Relaxed structures: Ti12In2TlSn

In Ti12In2TlSn, every In atom was replaced by Zn, Cd or Pb. Each began in the structure of Ti12In2TlSn, and the atoms and the lattice relaxed within its symmetry.

Ti12Cd2TlSn (P-6m2), held on the lattice of Ti12In2TlSn, relaxed in PBEsol:
{"group": "P-6m2", "cell": {"a": 5.839, "c": 9.464}, "sites": [["Cd", "2h", "1/3", "2/3", 0.2502], ["Sn", "1a", 0, 0, 0], ["Ti", "3j", 0.5035, 0.0071, 0], ["Ti", "3k", 0.5028, 0.0056, 0.5], ["Ti", "6n", 0.3355, 0.1677, 0.2479], ["Tl", "1b", 0, 0, 0.5]]}
